Relaxed structures: GaBNP

In GaBNP, every P atom was replaced by As or Sb. Each began in the structure of GaBNP, and the atoms and the lattice relaxed within its symmetry.

GaBNP (P-6m2), unstable to distortion according to a learned potential, relaxed in r2SCAN+D3(BJ) (our DFT code):
{"group": "P-6m2", "cell": {"a": 3.185, "c": 7.516}, "sites": [["B", "1a", 0, 0, 0], ["Ga", "1d", "1/3", "2/3", 0.5], ["N", "1f", "2/3", "1/3", 0.5], ["P", "1e", "2/3", "1/3", 0]]}

GaBNP (P-6m2), unstable to distortion according to a learned potential, relaxed in PBE+D3(BJ) (VASP):
{"group": "P-6m2", "cell": {"a": 3.197, "c": 7.297}, "sites": [["B", "1a", 0, 0, 0], ["Ga", "1d", "1/3", "2/3", 0.5], ["N", "1f", "2/3", "1/3", 0.5], ["P", "1e", "2/3", "1/3", 0]]}

GaBNP (P-6m2), unstable to distortion according to a learned potential, relaxed in r2SCAN+D4 (our DFT code):
{"group": "P-6m2", "cell": {"a": 3.185, "c": 7.521}, "sites": [["B", "1a", 0, 0, 0], ["Ga", "1d", "1/3", "2/3", 0.5], ["N", "1f", "2/3", "1/3", 0.5], ["P", "1e", "2/3", "1/3", 0]]}

GaBNAs (P-6m2), unstable to distortion according to a learned potential, relaxed in r2SCAN+D3(BJ) (our DFT code):
{"group": "P-6m2", "cell": {"a": 3.267, "c": 7.574}, "sites": [["As", "1e", "2/3", "1/3", 0], ["B", "1a", 0, 0, 0], ["Ga", "1d", "1/3", "2/3", 0.5], ["N", "1f", "2/3", "1/3", 0.5]]}

GaBNAs (P-6m2), unstable to distortion according to a learned potential, relaxed in PBE+D3(BJ) (VASP):
{"group": "P-6m2", "cell": {"a": 3.289, "c": 7.317}, "sites": [["As", "1e", "2/3", "1/3", 0], ["B", "1a", 0, 0, 0], ["Ga", "1d", "1/3", "2/3", 0.5], ["N", "1f", "2/3", "1/3", 0.5]]}

GaBNAs (P-6m2), unstable to distortion according to a learned potential, relaxed in r2SCAN+D4 (our DFT code):
{"group": "P-6m2", "cell": {"a": 3.267, "c": 7.581}, "sites": [["As", "1e", "2/3", "1/3", 0], ["B", "1a", 0, 0, 0], ["Ga", "1d", "1/3", "2/3", 0.5], ["N", "1f", "2/3", "1/3", 0.5]]}

GaBNSb (P-6m2), unstable to distortion according to a learned potential, relaxed in r2SCAN+D3(BJ) (our DFT code) (doubtful):
{"group": "P-6m2", "cell": {"a": 3.48, "c": 7.233}, "sites": [["B", "1a", 0, 0, 0], ["Ga", "1d", "1/3", "2/3", 0.5], ["N", "1f", "2/3", "1/3", 0.5], ["Sb", "1e", "2/3", "1/3", 0]]}

GaBNSb (P-6m2), unstable to distortion according to a learned potential, relaxed in PBE+D3(BJ) (VASP):
{"group": "P-6m2", "cell": {"a": 3.513, "c": 6.785}, "sites": [["B", "1a", 0, 0, 0], ["Ga", "1d", "1/3", "2/3", 0.5], ["N", "1f", "2/3", "1/3", 0.5], ["Sb", "1e", "2/3", "1/3", 0]]}

GaBNSb (P-6m2), unstable to distortion according to a learned potential, relaxed in r2SCAN+D4 (our DFT code):
{"group": "P-6m2", "cell": {"a": 3.48, "c": 7.26}, "sites": [["B", "1a", 0, 0, 0], ["Ga", "1d", "1/3", "2/3", 0.5], ["N", "1f", "2/3", "1/3", 0.5], ["Sb", "1e", "2/3", "1/3", 0]]}

GaBNAs (P-6m2), held on the lattice of GaBNP, relaxed in r2SCAN+D3(BJ) (our DFT code):
{"group": "P-6m2", "cell": {"a": 3.185, "c": 7.517}, "sites": [["As", "1e", "2/3", "1/3", 0], ["B", "1a", 0, 0, 0], ["Ga", "1d", "1/3", "2/3", 0.5], ["N", "1f", "2/3", "1/3", 0.5]]}

GaBNAs (P-6m2), held on the lattice of GaBNP, relaxed in PBE+D3(BJ) (VASP):
{"group": "P-6m2", "cell": {"a": 3.197, "c": 7.298}, "sites": [["As", "1e", "2/3", "1/3", 0], ["B", "1a", 0, 0, 0], ["Ga", "1d", "1/3", "2/3", 0.5], ["N", "1f", "2/3", "1/3", 0.5]]}

GaBNAs (P-6m2), held on the lattice of GaBNP, relaxed in r2SCAN+D4 (our DFT code):
{"group": "P-6m2", "cell": {"a": 3.185, "c": 7.518}, "sites": [["As", "1e", "2/3", "1/3", 0], ["B", "1a", 0, 0, 0], ["Ga", "1d", "1/3", "2/3", 0.5], ["N", "1f", "2/3", "1/3", 0.5]]}
